Relaxed structures from a DFT study of N on O's site in Y3Al5O12 (Ia-3d)

They can include metastable forms and reference structures, such as a clean host or a free molecule. Learned potentials proposed many of the starting structures, and made any amorphous part.

A periodic cell (Al40NO95Y24, charge -1), relaxed in r2SCAN:
160
Lattice="0 0 -12.0104 0 12.0104 0 12.0104 0 0" pbc="T T T"
Al 6.005 6.003 -12.009
Al 9.011 7.504 -12.007
Al 3.001 10.505 -12.004
Al 0.004 12.001 -12.009
O 5.4 1.782 -11.643
O 6.605 4.217 -11.641
O 0.604 7.791 -11.64
O 11.394 10.215 -11.623
O 7.792 0.366 -11.408
O 4.218 5.638 -11.402
O 10.222 6.371 -11.4
O 1.793 11.636 -11.388
O 9.608 2.635 -10.803
O 2.402 3.372 -10.799
O 8.401 8.635 -10.795
O 3.611 9.368 -10.793
Y 0.003 2.995 -10.514
Al 6 3 -10.513
Y 6.006 9.008 -10.508
Al 12.007 8.999 -10.504
O 11.64 0.603 -10.218
O 0.371 5.403 -10.221
O 6.37 6.609 -10.221
O 5.633 11.403 -10.222
O 3.37 1.216 -9.612
O 8.632 4.786 -9.62
O 2.634 7.215 -9.612
O 9.37 10.789 -9.607
O 7.213 2.396 -9.382
O 4.788 3.607 -9.381
O 10.79 8.393 -9.377
O 1.214 9.6 -9.375
Y 1.495 0.001 -8.993
Al 3 3 -9.008
Al 9.004 2.999 -9.013
Al 1.5 6.004 -9.003
Y 4.501 6 -9.003
Al 7.503 5.997 -9.011
Y 10.508 6.001 -9.005
Al 3.002 9.004 -9.005
Al 9.004 9.001 -9.01
Al 4.496 12.007 -9.009
Y 7.501 12.005 -9.01
Al 10.508 12.004 -9.001
O 10.79 3.622 -8.66
O 1.212 2.414 -8.649
O 4.79 8.392 -8.64
O 7.213 9.603 -8.64
O 9.362 1.211 -8.423
O 2.636 4.791 -8.405
O 8.633 7.21 -8.407
O 3.373 10.785 -8.411
O 5.626 0.604 -7.796
O 6.372 5.395 -7.795
O 0.367 6.602 -7.789
O 11.639 11.387 -7.796
Y 6 2.996 -7.508
Al 12 3.018 -7.519
Al 5.998 9.001 -7.505
Y 12.005 9.009 -7.503
O 3.608 2.633 -7.225
O 8.4 3.367 -7.227
O 2.406 8.632 -7.222
O 9.594 9.359 -7.227
O 1.803 0.369 -6.662
O 10.221 5.626 -6.613
O 4.22 6.371 -6.609
O 7.771 11.634 -6.629
O 11.355 1.792 -6.45
O 0.612 4.208 -6.373
O 6.607 7.787 -6.376
O 5.394 10.216 -6.376
Al 12.005 0.017 -5.968
Al 2.995 1.497 -6.007
Y 9.025 1.488 -6.001
Y 2.995 4.498 -6.002
Al 9.009 4.492 -6.006
Al 6.005 6 -6.005
Al 12.008 5.99 -5.994
Al 3.006 7.504 -6.003
Y 9.014 7.497 -6.003
Y 2.979 10.511 -5.989
Al 8.98 10.496 -6.021
Al 5.997 12.007 -6.007
O 0.622 10.193 -5.661
O 6.604 1.784 -5.642
O 5.405 4.214 -5.638
O 11.399 7.79 -5.639
O 4.213 0.363 -5.402
O 7.793 5.631 -5.405
O 1.79 6.374 -5.401
O 10.187 11.616 -5.441
O 2.449 2.652 -4.792
O 9.601 3.364 -4.79
O 3.61 8.633 -4.787
O 8.387 9.365 -4.797
Y 0.013 2.895 -4.5
Al 6.008 2.998 -4.505
Al 0.003 9.009 -4.507
Y 6.002 9.009 -4.502
N 0.334 0.656 -4.218
O 11.64 5.425 -4.214
O 5.637 6.608 -4.218
O 6.378 11.404 -4.221
O 8.636 1.216 -3.609
O 3.379 4.793 -3.602
O 9.371 7.22 -3.609
O 2.651 10.788 -3.585
O 4.803 2.395 -3.367
O 7.22 3.611 -3.374
O 1.217 8.401 -3.371
O 10.794 9.597 -3.373
Al 1.489 0.018 -3.01
Y 10.56 0.031 -3.025
Al 3.009 2.995 -2.999
Al 9.01 3.003 -3.004
Y 1.496 5.99 -3.008
Al 4.504 6.008 -2.999
Y 7.507 6.004 -3.002
Al 10.508 6.007 -3.001
Al 3.002 9.01 -2.998
Al 9.01 9.013 -3.004
Y 4.501 12.003 -3
Al 7.519 12.002 -3.004
O 10.762 2.447 -2.594
O 1.228 3.604 -2.627
O 7.22 8.39 -2.631
O 4.799 9.604 -2.628
O 2.669 1.208 -2.367
O 9.364 4.803 -2.391
O 3.372 7.22 -2.394
O 8.627 10.776 -2.392
O 6.378 0.595 -1.787
O 5.639 5.405 -1.785
O 11.64 6.605 -1.781
O 0.396 11.372 -1.744
Al 0.005 3.008 -1.502
Y 6.009 2.996 -1.505
Y 0.007 9.025 -1.504
Al 6.012 9.001 -1.498
O 8.383 2.634 -1.211
O 3.623 3.378 -1.211
O 9.616 8.631 -1.213
O 2.406 9.365 -1.205
O 10.226 0.367 -0.591
O 1.79 5.634 -0.601
O 7.792 6.374 -0.597
O 4.223 11.63 -0.594
O 0.607 1.787 -0.369
O 11.412 4.221 -0.36
O 5.401 7.79 -0.365
O 6.611 10.216 -0.364
Y 2.998 1.497 -0.009
Al 9.007 1.499 -0.007
Al 3.007 4.503 -0.002
Y 9.009 4.501 -0.008
Al 0.002 6.005 0
Y 2.995 7.504 -0.004
Y 9.012 10.508 -0.013
Al 6.007 12.005 -0.002

A periodic cell (Al40NO95Y24, charge +1, atomic moments summing to 1.5 μB), relaxed in r2SCAN:
160
Lattice="0 0 -12.0104 0 12.0104 0 12.0104 0 0" pbc="T T T"
Y 3.029 1.505 -11.986
Al 9.006 1.493 -12.006
Al 3.002 4.503 -12.002
Y 9.01 4.496 -12.006
Al 0.003 5.993 -12.009
Al 6.008 5.999 -12.006
Y 3.011 7.501 -11.993
Al 9.008 7.496 -12.008
Al 3.019 10.501 -11.995
Y 8.999 10.495 -11.986
Al 6.008 12.004 -12
Al 12.002 12.006 -11.996
O 5.402 1.785 -11.636
O 6.615 4.209 -11.639
O 0.607 7.784 -11.635
O 11.408 10.217 -11.636
O 7.791 0.366 -11.4
O 4.22 5.631 -11.399
O 10.227 6.364 -11.41
O 1.793 11.638 -11.413
O 9.612 2.625 -10.794
O 2.395 3.369 -10.789
O 8.403 8.624 -10.789
O 3.614 9.372 -10.781
Y 0 3.003 -10.516
Al 6.007 3 -10.501
Al 0.004 9 -10.506
Y 6.004 8.997 -10.5
O 11.639 0.606 -10.235
O 0.37 5.389 -10.224
O 6.376 6.605 -10.219
O 5.636 11.401 -10.213
O 3.373 1.209 -9.604
O 8.639 4.789 -9.611
O 2.634 7.218 -9.605
O 9.368 10.791 -9.622
O 7.221 2.394 -9.37
O 4.788 3.601 -9.368
O 10.796 8.403 -9.373
O 1.218 9.612 -9.377
Y 7.502 0 -9.001
Al 10.495 0.004 -9.038
Al 3 3.002 -9.001
Al 9.006 3.002 -9.009
Al 1.502 6 -9.01
Y 4.506 6.005 -9.006
Al 7.506 6.003 -9.002
Y 10.507 6.002 -9.014
Al 3.004 9.003 -8.997
Al 9.005 9.003 -9.003
Y 1.51 12 -9.042
Al 4.506 12.005 -8.996
O 1.214 2.386 -8.639
O 10.794 3.609 -8.643
O 4.788 8.402 -8.625
O 7.222 9.611 -8.631
O 9.381 1.213 -8.401
O 2.632 4.787 -8.397
O 8.641 7.218 -8.394
O 3.366 10.797 -8.388
O 5.635 0.604 -7.783
O 6.373 5.399 -7.787
O 0.369 6.623 -7.801
O 11.632 11.401 -7.833
Al 0.003 3.011 -7.518
Y 6.007 3.003 -7.502
Al 6.006 9.008 -7.498
Y 12.008 8.995 -7.517
O 3.597 2.633 -7.205
O 8.404 3.374 -7.219
O 2.387 8.645 -7.206
O 9.621 9.386 -7.217
O 1.771 0.369 -6.609
O 10.226 5.644 -6.604
O 4.215 6.373 -6.606
O 7.797 11.644 -6.602
O 11.402 1.81 -6.365
O 0.606 4.242 -6.399
O 6.612 7.794 -6.367
O 5.399 10.223 -6.366
Al 11.956 0.008 -6.131
Al 6.004 0 -6.003
Al 2.993 1.499 -5.998
Y 8.989 1.512 -6.007
Y 3.01 4.509 -6.004
Al 9.001 4.515 -6.011
Al 0.007 6.033 -6.023
Al 6.004 6.006 -6.002
Al 3.003 7.507 -5.999
Y 8.999 7.512 -6.007
Y 3.016 10.506 -5.998
Al 9.011 10.512 -6.001
O 6.608 1.787 -5.629
O 5.395 4.218 -5.632
O 11.415 7.807 -5.634
O 0.589 10.257 -5.619
O 4.209 0.369 -5.393
O 7.79 5.639 -5.396
O 1.786 6.376 -5.396
O 10.235 11.658 -5.397
O 2.344 2.602 -4.773
O 9.608 3.384 -4.789
O 3.61 8.637 -4.784
O 8.413 9.383 -4.782
Al 6 3.003 -4.501
Y 11.967 3.151 -4.528
Al -0.001 9.016 -4.493
Y 6.008 9 -4.497
N 0.571 0.485 -4.307
O 11.643 5.415 -4.225
O 5.636 6.606 -4.212
O 6.378 11.405 -4.216
O 8.644 1.204 -3.608
O 3.366 4.783 -3.613
O 9.381 7.217 -3.606
O 2.678 10.774 -3.563
O 4.779 2.399 -3.374
O 7.22 3.598 -3.368
O 1.217 8.412 -3.365
O 10.792 9.621 -3.363
Y 4.54 0.003 -2.997
Al 7.499 0.004 -3.001
Al 2.997 3.005 -2.99
Al 9.004 2.991 -3.008
Y 1.511 6.016 -2.993
Al 4.506 5.994 -3
Y 7.506 5.995 -3.003
Al 10.509 6.008 -2.996
Al 3.024 8.989 -2.987
Al 9.005 8.992 -2.998
Y 10.458 11.96 -2.965
Al 1.603 11.938 -2.834
O 10.844 2.328 -2.688
O 1.204 3.616 -2.645
O 7.23 8.399 -2.629
O 4.807 9.6 -2.624
O 9.397 4.769 -2.408
O 3.375 7.211 -2.391
O 8.636 10.799 -2.393
O 2.665 1.215 -2.342
O 6.383 0.609 -1.78
O 5.637 5.39 -1.786
O 11.646 6.607 -1.787
O 0.344 11.387 -1.776
Al 0.008 2.978 -1.513
Y 6.001 3.006 -1.495
Al 6.017 8.998 -1.491
Y 12.003 8.978 -1.486
O 8.429 2.623 -1.225
O 3.604 3.377 -1.211
O 9.613 8.635 -1.211
O 2.4 9.378 -1.205
O 10.216 0.357 -0.611
O 1.789 5.634 -0.603
O 7.797 6.363 -0.61
O 4.227 11.632 -0.599
O 0.607 1.771 -0.376
O 11.407 4.2 -0.388
O 5.405 7.785 -0.364
O 6.62 10.217 -0.361

A periodic cell (Al40NO95Y24, charge +3, atomic moments summing to 1.5 μB), relaxed in r2SCAN:
160
Lattice="0 0 -12.0104 0 12.0104 0 12.0104 0 0" pbc="T T T"
Al 8.997 1.505 -11.999
Al 2.998 4.525 -11.991
Y 8.995 4.519 -11.995
Al 0.002 6.021 -12
Y 3.002 7.501 -11.976
Y 8.961 10.493 -12.007
Al 6.032 11.999 -12.004
Y 3.217 1.559 -11.879
Al 11.888 11.903 -11.917
O 0.623 7.794 -11.657
O 5.455 1.795 -11.631
O 6.634 4.227 -11.638
O 11.369 10.177 -11.598
O 1.785 11.703 -11.492
O 7.783 0.373 -11.408
O 4.219 5.654 -11.396
O 10.23 6.384 -11.416
O 9.623 2.633 -10.79
O 2.376 3.368 -10.792
O 8.399 8.634 -10.803
O 3.588 9.389 -10.821
Al 6.043 3.023 -10.492
Y 12.005 3.025 -10.49
Al 0.001 8.967 -10.499
Y 6.018 9.001 -10.521
O 11.645 0.646 -10.265
O 0.368 5.393 -10.219
O 6.383 6.617 -10.234
O 5.648 11.405 -10.222
O 3.401 1.218 -9.594
O 8.65 4.791 -9.603
O 2.631 7.214 -9.631
O 9.369 10.802 -9.645
O 7.238 2.396 -9.36
O 4.793 3.598 -9.381
O 10.794 8.378 -9.376
O 1.225 9.615 -9.402
Al 10.489 0.015 -9.069
Y 1.524 12.009 -9.078
Al 3.009 3.014 -8.978
Al 9.016 3.005 -8.999
Al 1.509 5.996 -9.007
Y 4.516 6.014 -9.008
Al 7.511 6.013 -9.009
Y 10.506 6.008 -9.001
Al 3.005 8.988 -9.045
Al 9.01 9.008 -9.014
Al 4.534 12.007 -9.001
Y 7.512 12.008 -8.996
O 1.226 2.378 -8.651
O 4.794 8.411 -8.661
O 10.821 3.581 -8.63
O 7.233 9.621 -8.646
O 9.402 1.217 -8.387
O 2.647 4.791 -8.394
O 8.639 7.228 -8.397
O 3.375 10.793 -8.438
O 11.644 11.398 -7.906
O 5.64 0.599 -7.771
O 6.372 5.411 -7.793
O 0.383 6.622 -7.797
Al 0.035 2.983 -7.502
Y 6.012 3.012 -7.502
Y 0.005 8.962 -7.537
Al 6.018 9.005 -7.528
O 3.603 2.631 -7.193
O 8.413 3.373 -7.211
O 2.412 8.626 -7.249
O 9.641 9.395 -7.23
O 1.784 0.364 -6.656
O 10.234 5.646 -6.607
O 4.219 6.411 -6.582
O 7.822 11.652 -6.582
O 0.621 4.242 -6.404
O 6.617 7.81 -6.372
O 5.399 10.23 -6.403
O 11.512 1.76 -6.295
Y 3.046 10.52 -6.194
Al 11.992 11.947 -6.23
Al 6.014 0.004 -5.998
Al 2.989 1.498 -5.982
Y 9.007 1.52 -6.009
Y 3.032 4.52 -6.004
Al 9.008 4.522 -6.009
Al 0.012 6.037 -6.025
Al 6.01 6.022 -6.007
Al 2.992 7.534 -5.987
Y 9.007 7.52 -6.021
Al 9.046 10.518 -6.009
O 0.591 10.232 -5.711
O 6.611 1.787 -5.63
O 5.404 4.233 -5.632
O 11.422 7.799 -5.632
O 4.185 0.332 -5.359
O 7.794 5.649 -5.397
O 1.794 6.388 -5.377
O 10.309 11.659 -5.402
O 9.634 3.382 -4.798
O 3.511 8.761 -4.763
O 8.422 9.4 -4.792
O 2.372 2.61 -4.748
Al 6.022 3.017 -4.512
Y 11.998 3.172 -4.546
Al 0.019 9.032 -4.529
Y 6.016 9.033 -4.531
O 11.65 5.413 -4.224
O 5.627 6.637 -4.214
O 6.356 11.407 -4.212
N 0.92 0.286 -3.997
O 1.91 11.526 -3.946
O 8.656 1.197 -3.625
O 3.379 4.784 -3.614
O 9.367 7.228 -3.606
O 4.809 2.414 -3.374
O 7.243 3.608 -3.381
O 1.247 8.462 -3.377
O 10.805 9.621 -3.388
Al 7.496 0.01 -3.018
Y 4.53 0.063 -2.977
Al 9.008 2.991 -3.028
Al 3.065 3.054 -2.983
Y 1.503 5.994 -2.995
Al 4.538 5.962 -3.005
Y 7.517 6.005 -3.014
Al 10.508 6.028 -3.011
Al 8.989 8.995 -3.01
Y 10.439 11.904 -3.021
Al 3.042 8.802 -2.943
O 10.895 2.285 -2.721
O 7.184 8.441 -2.654
O 4.7 9.659 -2.666
O 1.215 3.613 -2.639
O 9.435 4.758 -2.416
O 3.389 7.146 -2.372
O 8.63 10.802 -2.409
O 2.792 1.289 -2.227
Al 1.2 0.757 -2.021
O 6.364 0.622 -1.809
O 5.666 5.383 -1.791
O 11.653 6.617 -1.801
O 0.259 11.377 -1.689
Al 11.932 3.122 -1.551
Y 6.046 3.033 -1.499
Al 5.963 9.031 -1.523
Y 11.992 8.99 -1.504
O 2.418 9.417 -1.284
O 8.451 2.631 -1.236
O 3.659 3.424 -1.185
O 9.609 8.645 -1.235
O 10.194 0.353 -0.576
O 0.625 1.747 -0.633
O 1.774 5.631 -0.605
O 7.799 6.38 -0.629
O 4.255 11.641 -0.601
O 5.381 7.804 -0.394
O 6.605 10.229 -0.395
O 11.387 4.221 -0.344
Al 6.012 6.018 -0.006
Al 9.009 7.51 -0.013
Al 3.012 10.527 -0.03

A periodic cell (Al40NO95Y24, atomic moments summing to 0.7 μB), relaxed in r2SCAN:
160
Lattice="0 0 -12.0104 0 12.0104 0 12.0104 0 0" pbc="T T T"
Y 3.01 1.499 -12.004
Al 2.998 4.504 -12.007
Al 6.002 6.004 -12.007
Y 3.001 7.503 -12.006
Al 3.007 10.504 -12.004
Y 9.01 10.509 -12.004
Al 6.008 12.007 -12.006
Al 12.008 12.009 -12.004
O 5.4 1.785 -11.64
O 6.604 4.218 -11.639
O 0.603 7.791 -11.64
O 11.403 10.222 -11.636
O 7.793 0.367 -11.402
O 4.214 5.635 -11.402
O 10.22 6.373 -11.407
O 1.789 11.638 -11.407
O 9.61 2.634 -10.8
O 2.397 3.37 -10.794
O 8.402 8.637 -10.793
O 3.61 9.371 -10.79
Y -0.001 3.002 -10.515
Al 6.001 3.003 -10.507
Y 6.004 9.005 -10.504
Al 12.008 9.004 -10.507
O 11.639 0.606 -10.224
O 0.367 5.401 -10.223
O 6.37 6.61 -10.219
O 5.636 11.403 -10.219
O 3.372 1.212 -9.607
O 8.633 4.792 -9.614
O 2.632 7.217 -9.61
O 9.373 10.794 -9.614
O 7.216 2.399 -9.376
O 4.786 3.605 -9.373
O 10.791 8.401 -9.378
O 1.216 9.608 -9.377
Y 7.503 0 -9.005
Al 10.503 0.002 -9.014
Al 2.998 3.001 -9.005
Al 9.005 3.004 -9.012
Al 1.499 6.003 -9.007
Y 4.501 6.003 -9.005
Al 7.502 6.005 -9.005
Y 10.505 6.005 -9.011
Al 3.003 9.004 -9.004
Al 9.006 9.007 -9.005
Y 1.501 12.006 -9.013
Al 4.502 12.005 -9.002
O 10.791 3.619 -8.653
O 1.211 2.401 -8.642
O 4.79 8.399 -8.634
O 7.219 9.611 -8.635
O 9.369 1.215 -8.412
O 2.631 4.789 -8.4
O 8.636 7.22 -8.4
O 3.37 10.791 -8.4
O 5.635 0.602 -7.789
O 6.371 5.399 -7.79
O 0.366 6.61 -7.794
O 11.634 11.401 -7.803
Y 6.003 3.001 -7.504
Al 12.004 3.014 -7.517
Y 0.001 8.998 -7.509
Al 6.004 9.007 -7.502
O 3.602 2.632 -7.214
O 8.401 3.373 -7.223
O 2.401 8.632 -7.219
O 9.612 9.377 -7.218
O 1.788 0.366 -6.631
O 10.219 5.635 -6.61
O 4.212 6.366 -6.607
O 7.795 11.641 -6.609
O 11.374 1.8 -6.412
O 0.603 4.224 -6.381
O 6.606 7.791 -6.37
O 5.401 10.221 -6.369
Al 12.001 0 -6.038
Al 3 1.491 -6.007
Y 9.009 1.502 -6.012
Y 2.994 4.496 -6
Al 8.999 4.507 -6.008
Al 6.001 6.003 -6.003
Al 12.007 6.008 -6.006
Al 3.002 7.502 -6.002
Y 9.006 7.507 -6.003
Y 2.994 10.503 -5.995
Al 9.008 10.509 -6.002
Al 6.005 12.009 -6.003
O 0.608 10.205 -5.659
O 6.606 1.787 -5.634
O 5.395 4.215 -5.635
O 11.401 7.791 -5.635
O 4.214 0.362 -5.398
O 7.788 5.638 -5.399
O 1.785 6.371 -5.399
O 10.226 11.641 -5.392
O 2.378 2.604 -4.781
O 9.598 3.377 -4.789
O 3.609 8.632 -4.787
O 8.403 9.378 -4.788
Al 6 3.001 -4.502
Y 11.97 3.028 -4.508
Al 0.003 9.009 -4.508
Y 6.005 9.006 -4.5
N 0.427 0.657 -4.249
O 11.632 5.413 -4.216
O 5.631 6.607 -4.215
O 6.38 11.405 -4.216
O 8.64 1.217 -3.607
O 3.365 4.78 -3.612
O 9.374 7.224 -3.607
O 2.661 10.78 -3.582
O 4.785 2.396 -3.372
O 7.213 3.608 -3.371
O 1.216 8.403 -3.371
O 10.799 9.618 -3.373
Al 7.511 0.003 -3.003
Y 10.504 0.012 -2.988
Al 2.994 2.994 -2.995
Al 8.996 3.008 -2.998
Y 1.495 5.999 -3.002
Al 4.498 5.996 -3.003
Y 7.502 6.009 -3.001
Al 10.503 6.011 -2.998
Al 3.01 8.998 -2.996
Al 9.012 9.011 -3.003
Y 4.518 12.004 -2.998
Al 1.538 11.987 -2.947
O 10.77 2.411 -2.62
O 1.208 3.606 -2.636
O 7.226 8.406 -2.631
O 4.799 9.601 -2.628
O 2.664 1.205 -2.362
O 9.368 4.797 -2.397
O 3.367 7.211 -2.397
O 8.653 10.806 -2.399
O 6.379 0.603 -1.785
O 5.632 5.4 -1.786
O 11.639 6.611 -1.785
O 0.363 11.389 -1.776
Y 6 3.005 -1.5
Al 12.005 2.999 -1.505
Al 6.012 9.003 -1.496
Y 12.008 9.003 -1.5
O 8.39 2.635 -1.212
O 3.606 3.376 -1.212
O 9.611 8.64 -1.214
O 2.4 9.373 -1.209
O 10.221 0.371 -0.606
O 1.785 5.636 -0.604
O 7.788 6.375 -0.604
O 4.225 11.632 -0.597
O 0.603 1.783 -0.375
O 11.405 4.217 -0.37
O 5.4 7.791 -0.365
O 6.617 10.22 -0.366
Al 9.002 1.502 -0.002
Y 9.003 4.504 -0.001
Al 12.008 6.004 0.001
Al 9.005 7.506 0

A periodic cell (Al40NO95Y24, charge +2, atomic moments summing to 0.7 μB), relaxed in r2SCAN:
160
Lattice="0 0 -12.0104 0 12.0104 0 12.0104 0 0" pbc="T T T"
Al 9.006 1.492 -11.999
Y 9.007 4.496 -11.999
Al 6.003 5.995 -12.004
Al 12.009 5.988 -12.007
Y 3.003 7.498 -12.005
Al 9.001 7.492 -12.009
Y 9.001 10.491 -11.987
Al 6.016 11.992 -11.995
Y 3.048 1.483 -11.924
Al 2.989 4.516 -11.94
O 11.424 10.22 -11.658
O 5.4 1.771 -11.618
O 6.598 4.202 -11.627
O 0.603 7.777 -11.642
O 7.793 0.362 -11.399
O 4.217 5.638 -11.368
O 10.223 6.359 -11.41
O 1.796 11.627 -11.438
O 9.616 2.627 -10.79
O 2.387 3.363 -10.756
O 8.405 8.621 -10.787
O 3.617 9.355 -10.796
Al 5.996 2.991 -10.484
Y 12.005 2.995 -10.508
Al 0.001 8.998 -10.516
Y 6.014 8.992 -10.503
O 11.639 0.602 -10.243
O 0.371 5.387 -10.225
O 6.385 6.602 -10.221
O 5.646 11.394 -10.213
O 3.368 1.201 -9.559
O 8.642 4.787 -9.605
O 2.634 7.212 -9.613
O 9.368 10.792 -9.628
O 7.223 2.395 -9.364
O 10.798 8.405 -9.375
O 1.22 9.602 -9.384
O 4.773 3.569 -9.331
Y 1.501 11.947 -9.07
Al 10.492 0.008 -9.042
Al 2.975 3.001 -8.984
Al 9.011 3.002 -9.006
Al 1.501 6.003 -9.011
Y 4.516 6.011 -9.017
Al 7.512 6.006 -8.998
Y 10.507 6.004 -9.012
Al 3.014 8.988 -9.013
Al 9.009 9.006 -9.001
Al 4.514 11.983 -8.995
Y 7.506 12.004 -9.002
O 1.212 2.39 -8.625
O 10.802 3.615 -8.623
O 4.799 8.379 -8.628
O 7.228 9.611 -8.629
O 9.378 1.217 -8.398
O 2.636 4.794 -8.384
O 8.646 7.219 -8.382
O 3.399 10.752 -8.415
O 5.63 0.605 -7.775
O 6.375 5.4 -7.783
O 0.371 6.606 -7.792
O 11.607 11.393 -7.831
Al 0.018 3.018 -7.501
Y 6.029 3.003 -7.494
Al 6.014 9.001 -7.502
Y 12.003 9.012 -7.515
O 8.391 3.369 -7.215
O 2.383 8.63 -7.217
O 9.629 9.392 -7.208
O 3.526 2.663 -7.105
O 1.79 0.25 -6.793
O 10.233 5.626 -6.586
O 4.204 6.381 -6.608
O 7.822 11.651 -6.578
O 11.397 1.82 -6.353
O 6.609 7.791 -6.359
O 5.41 10.219 -6.369
O 0.659 4.221 -6.345
Al 0.003 0.01 -6.14
Al 2.965 1.35 -6.141
Y 8.995 1.507 -6.012
Al 8.975 4.522 -6.018
Y 3.042 4.589 -6.046
Al 0.007 6.049 -6.019
Al 6.013 6.011 -6.001
Al 2.994 7.518 -5.997
Y 9.008 7.521 -6.001
Y 3.024 10.459 -6.022
Al 9.051 10.525 -5.981
Al 6.009 12.003 -6
O 6.587 1.785 -5.618
O 5.379 4.225 -5.636
O 11.419 7.815 -5.637
O 0.597 10.277 -5.604
O 4.189 0.346 -5.413
O 7.78 5.645 -5.392
O 1.79 6.383 -5.385
O 10.295 11.678 -5.354
O 1.846 1.887 -4.754
O 9.553 3.39 -4.78
O 3.609 8.637 -4.784
O 8.421 9.395 -4.779
Al 5.961 3.001 -4.498
Y 11.794 3.217 -4.519
Al 0.001 9.029 -4.497
Y 6.01 9.001 -4.497
N 0.961 0.828 -4.417
O 11.619 5.443 -4.218
O 5.611 6.581 -4.216
O 6.364 11.403 -4.211
O 8.63 1.206 -3.607
O 3.325 4.694 -3.635
O 9.363 7.221 -3.605
O 2.668 10.789 -3.555
O 4.699 2.411 -3.395
O 7.181 3.581 -3.359
O 1.214 8.403 -3.372
O 10.789 9.62 -3.362
Al 7.493 0.002 -2.999
Al 8.958 2.985 -2.99
Al 4.484 5.948 -3.015
Y 1.488 6.019 -2.992
Y 7.487 5.999 -2.997
Al 10.484 6.024 -2.981
Al 3.014 8.985 -2.992
Al 9.001 8.993 -2.996
Y 4.538 11.986 -2.982
Y 10.441 11.962 -2.966
Al 3.023 3.013 -2.777
Al 1.629 11.992 -2.833
O 10.815 2.329 -2.676
O 1.215 3.555 -2.686
O 7.222 8.393 -2.636
O 4.796 9.588 -2.624
O 9.378 4.767 -2.414
O 3.359 7.174 -2.42
O 8.633 10.802 -2.391
O 2.706 1.226 -2.255
O 6.372 0.617 -1.783
O 5.614 5.369 -1.786
O 11.641 6.607 -1.786
O 0.332 11.432 -1.84
Al 0.003 2.962 -1.513
Y 6.015 2.996 -1.47
Al 6.011 8.988 -1.492
Y 12.003 8.978 -1.496
O 8.408 2.622 -1.212
O 9.609 8.63 -1.213
O 2.397 9.365 -1.217
O 3.633 3.395 -1.124
O 10.217 0.36 -0.613
O 1.786 5.615 -0.607
O 7.789 6.356 -0.613
O 4.242 11.615 -0.591
O 0.615 1.772 -0.373
O 11.41 4.195 -0.397
O 5.398 7.774 -0.368
O 6.624 10.209 -0.368
Al 12.001 0.004 -0.001
Al 3.024 10.486 0.001
